Relaxed structures: BaPbRhGe2

In BaPbRhGe2, every Rh atom was replaced by Co, Ru or Ir. Each began in the structure of BaPbRhGe2, and the atoms and the lattice relaxed within its symmetry.

BaPbRhGe2 (I4mm), relaxed in PBEsol (our DFT code):
{"group": "I4mm", "cell": {"a": 4.662, "c": 10.648}, "sites": [["Ba", "2a", 0, 0, 0.0007], ["Ge", "4b", 0, 0.5, 0.2602], ["Pb", "2a", 0, 0, 0.5936], ["Rh", "2a", 0, 0, 0.3401]]}

BaPbRhGe2 (I4mm), relaxed in vdW-DF2 (VASP):
{"group": "I4mm", "cell": {"a": 4.95, "c": 11.11}, "sites": [["Ba", "2a", 0, 0, 0.9994], ["Ge", "4b", 0, 0.5, 0.2608], ["Pb", "2a", 0, 0, 0.5948], ["Rh", "2a", 0, 0, 0.3388]]}

BaPbRhGe2 (I4mm), relaxed in LDA (VASP):
{"group": "I4mm", "cell": {"a": 4.625, "c": 10.557}, "sites": [["Ba", "2a", 0, 0, 0.0008], ["Ge", "4b", 0, 0.5, 0.26], ["Pb", "2a", 0, 0, 0.5937], ["Rh", "2a", 0, 0, 0.3401]]}

BaPbRhGe2 (I4mm), relaxed in r2SCAN+rVV10 (our DFT code):
{"group": "I4mm", "cell": {"a": 4.688, "c": 10.672}, "sites": [["Ba", "2a", 0, 0, 0.0006], ["Ge", "4b", 0, 0.5, 0.2599], ["Pb", "2a", 0, 0, 0.5944], ["Rh", "2a", 0, 0, 0.3399]]}

BaPbRhGe2 (I4mm), relaxed in HSE06 (our DFT code):
{"group": "I4mm", "cell": {"a": 4.689, "c": 10.704}, "sites": [["Ba", "2a", 0, 0, 0.0008], ["Ge", "4b", 0, 0.5, 0.2605], ["Pb", "2a", 0, 0, 0.5934], ["Rh", "2a", 0, 0, 0.3395]]}

BaPbRhGe2 (I4mm), relaxed in optB88-vdW (SIESTA):
{"group": "I4mm", "cell": {"a": 4.795, "c": 10.801}, "sites": [["Ba", "2a", 0, 0, 0.9997], ["Ge", "4b", 0, 0.5, 0.2604], ["Pb", "2a", 0, 0, 0.5945], ["Rh", "2a", 0, 0, 0.3397]]}

BaPbCoGe2 (I4mm), relaxed in PBEsol (our DFT code):
{"group": "I4mm", "cell": {"a": 4.57, "c": 10.443}, "sites": [["Ba", "2a", 0, 0, 0.0026], ["Co", "2a", 0, 0, 0.3366], ["Ge", "4b", 0, 0.5, 0.265], ["Pb", "2a", 0, 0, 0.5855]]}

BaPbCoGe2 (I4mm), relaxed in vdW-DF2 (VASP):
{"group": "I4mm", "cell": {"a": 4.858, "c": 10.949}, "sites": [["Ba", "2a", 0, 0, 0.0021], ["Co", "2a", 0, 0, 0.3354], ["Ge", "4b", 0, 0.5, 0.2652], ["Pb", "2a", 0, 0, 0.5867]]}

BaPbCoGe2 (I4mm), relaxed in LDA (VASP):
{"group": "I4mm", "cell": {"a": 4.529, "c": 10.348}, "sites": [["Ba", "2a", 0, 0, 0.0028], ["Co", "2a", 0, 0, 0.3364], ["Ge", "4b", 0, 0.5, 0.2652], ["Pb", "2a", 0, 0, 0.5851]]}

BaPbCoGe2 (I4mm), relaxed in r2SCAN+rVV10 (our DFT code):
{"group": "I4mm", "cell": {"a": 4.601, "c": 10.473}, "sites": [["Ba", "2a", 0, 0, 0.0024], ["Co", "2a", 0, 0, 0.3367], ["Ge", "4b", 0, 0.5, 0.2643], ["Pb", "2a", 0, 0, 0.5869]]}

BaPbCoGe2 (I4mm), relaxed in HSE06 (our DFT code):
{"group": "I4mm", "cell": {"a": 4.609, "c": 10.453}, "sites": [["Ba", "2a", 0, 0, 0.0017], ["Co", "2a", 0, 0, 0.3343], ["Ge", "4b", 0, 0.5, 0.2659], ["Pb", "2a", 0, 0, 0.5869]]}

BaPbCoGe2 (I4mm), relaxed in optB88-vdW (SIESTA):
{"group": "I4mm", "cell": {"a": 4.702, "c": 10.605}, "sites": [["Ba", "2a", 0, 0, 0.0027], ["Co", "2a", 0, 0, 0.3359], ["Ge", "4b", 0, 0.5, 0.265], ["Pb", "2a", 0, 0, 0.5859]]}

BaPbRuGe2 (I4mm), relaxed in PBEsol (our DFT code):
{"group": "I4mm", "cell": {"a": 4.693, "c": 10.549}, "sites": [["Ba", "2a", 0, 0, 0.9993], ["Ge", "4b", 0, 0.5, 0.2638], ["Pb", "2a", 0, 0, 0.59], ["Ru", "2a", 0, 0, 0.3379]]}

BaPbRuGe2 (I4mm), relaxed in vdW-DF2 (VASP):
{"group": "I4mm", "cell": {"a": 4.964, "c": 11.035}, "sites": [["Ba", "2a", 0, 0, 0.9999], ["Ge", "4b", 0, 0.5, 0.265], ["Pb", "2a", 0, 0, 0.5883], ["Ru", "2a", 0, 0, 0.3364]]}

BaPbRuGe2 (I4mm), relaxed in LDA (VASP):
{"group": "I4mm", "cell": {"a": 4.656, "c": 10.467}, "sites": [["Ba", "2a", 0, 0, 0.9995], ["Ge", "4b", 0, 0.5, 0.2633], ["Pb", "2a", 0, 0, 0.5904], ["Ru", "2a", 0, 0, 0.3381]]}

BaPbRuGe2 (I4mm), relaxed in r2SCAN+rVV10 (our DFT code):
{"group": "I4mm", "cell": {"a": 4.718, "c": 10.584}, "sites": [["Ba", "2a", 0, 0, 0.9997], ["Ge", "4b", 0, 0.5, 0.2632], ["Pb", "2a", 0, 0, 0.5903], ["Ru", "2a", 0, 0, 0.3383]]}

BaPbRuGe2 (I4mm), relaxed in HSE06 (our DFT code):
{"group": "I4mm", "cell": {"a": 4.714, "c": 10.625}, "sites": [["Ba", "2a", 0, 0, 0.999], ["Ge", "4b", 0, 0.5, 0.2649], ["Pb", "2a", 0, 0, 0.5882], ["Ru", "2a", 0, 0, 0.3378]]}

BaPbRuGe2 (I4mm), relaxed in optB88-vdW (SIESTA):
{"group": "I4mm", "cell": {"a": 4.818, "c": 10.72}, "sites": [["Ba", "2a", 0, 0, 0.9989], ["Ge", "4b", 0, 0.5, 0.2641], ["Pb", "2a", 0, 0, 0.5902], ["Ru", "2a", 0, 0, 0.3373]]}

BaPbIrGe2 (I4mm), relaxed in PBEsol (our DFT code):
{"group": "I4mm", "cell": {"a": 4.666, "c": 10.668}, "sites": [["Ba", "2a", 0, 0, 0.0013], ["Ge", "4b", 0, 0.5, 0.2598], ["Ir", "2a", 0, 0, 0.3404], ["Pb", "2a", 0, 0, 0.5934]]}

BaPbIrGe2 (I4mm), relaxed in vdW-DF2 (VASP):
{"group": "I4mm", "cell": {"a": 4.935, "c": 11.174}, "sites": [["Ba", "2a", 0, 0, 0], ["Ge", "4b", 0, 0.5, 0.2605], ["Ir", "2a", 0, 0, 0.34], ["Pb", "2a", 0, 0, 0.5937]]}

BaPbIrGe2 (I4mm), relaxed in LDA (VASP):
{"group": "I4mm", "cell": {"a": 4.635, "c": 10.586}, "sites": [["Ba", "2a", 0, 0, 0.0014], ["Ge", "4b", 0, 0.5, 0.2593], ["Ir", "2a", 0, 0, 0.3407], ["Pb", "2a", 0, 0, 0.5939]]}

BaPbIrGe2 (I4mm), relaxed in r2SCAN+rVV10 (our DFT code):
{"group": "I4mm", "cell": {"a": 4.687, "c": 10.684}, "sites": [["Ba", "2a", 0, 0, 0.0014], ["Ge", "4b", 0, 0.5, 0.2597], ["Ir", "2a", 0, 0, 0.3401], ["Pb", "2a", 0, 0, 0.5938]]}

BaPbIrGe2 (I4mm), relaxed in HSE06 (our DFT code):
{"group": "I4mm", "cell": {"a": 4.688, "c": 10.722}, "sites": [["Ba", "2a", 0, 0, 0.0014], ["Ge", "4b", 0, 0.5, 0.2604], ["Ir", "2a", 0, 0, 0.34], ["Pb", "2a", 0, 0, 0.5924]]}

BaPbIrGe2 (I4mm), relaxed in optB88-vdW (SIESTA):
{"group": "I4mm", "cell": {"a": 4.784, "c": 10.822}, "sites": [["Ba", "2a", 0, 0, 0.0008], ["Ge", "4b", 0, 0.5, 0.2601], ["Ir", "2a", 0, 0, 0.3401], ["Pb", "2a", 0, 0, 0.5937]]}

BaPbCoGe2 (I4mm), held on the lattice of BaPbRhGe2, relaxed in r2SCAN (our DFT code):
{"group": "I4mm", "cell": {"a": 4.71, "c": 10.731}, "sites": [["Ba", "2a", 0, 0, 0.0023], ["Co", "2a", 0, 0, 0.3357], ["Ge", "4b", 0, 0.5, 0.2644], ["Pb", "2a", 0, 0, 0.5878]]}

BaPbCoGe2 (I4mm), held on the lattice of BaPbRhGe2, relaxed in PBEsol (our DFT code):
{"group": "I4mm", "cell": {"a": 4.662, "c": 10.648}, "sites": [["Ba", "2a", 0, 0, 0.0028], ["Co", "2a", 0, 0, 0.3358], ["Ge", "4b", 0, 0.5, 0.2652], ["Pb", "2a", 0, 0, 0.5857]]}

BaPbCoGe2 (I4mm), held on the lattice of BaPbRhGe2, relaxed in vdW-DF2 (VASP):
{"group": "I4mm", "cell": {"a": 4.95, "c": 11.112}, "sites": [["Ba", "2a", 0, 0, 0.0023], ["Co", "2a", 0, 0, 0.3348], ["Ge", "4b", 0, 0.5, 0.2654], ["Pb", "2a", 0, 0, 0.5869]]}

BaPbCoGe2 (I4mm), held on the lattice of BaPbRhGe2, relaxed in LDA (VASP):
{"group": "I4mm", "cell": {"a": 4.625, "c": 10.56}, "sites": [["Ba", "2a", 0, 0, 0.0031], ["Co", "2a", 0, 0, 0.3356], ["Ge", "4b", 0, 0.5, 0.2654], ["Pb", "2a", 0, 0, 0.5852]]}

BaPbCoGe2 (I4mm), held on the lattice of BaPbRhGe2, relaxed in r2SCAN+rVV10 (our DFT code):
{"group": "I4mm", "cell": {"a": 4.688, "c": 10.672}, "sites": [["Ba", "2a", 0, 0, 0.0025], ["Co", "2a", 0, 0, 0.336], ["Ge", "4b", 0, 0.5, 0.2645], ["Pb", "2a", 0, 0, 0.5874]]}

BaPbCoGe2 (I4mm), held on the lattice of BaPbRhGe2, relaxed in HSE06 (our DFT code):
{"group": "I4mm", "cell": {"a": 4.689, "c": 10.705}, "sites": [["Ba", "2a", 0, 0, 0.0012], ["Co", "2a", 0, 0, 0.3331], ["Ge", "4b", 0, 0.5, 0.2661], ["Pb", "2a", 0, 0, 0.5882]]}

BaPbCoGe2 (I4mm), held on the lattice of BaPbRhGe2, relaxed in optB88-vdW (SIESTA):
{"group": "I4mm", "cell": {"a": 4.795, "c": 10.801}, "sites": [["Ba", "2a", 0, 0, 0.0031], ["Co", "2a", 0, 0, 0.3352], ["Ge", "4b", 0, 0.5, 0.2654], ["Pb", "2a", 0, 0, 0.5855]]}
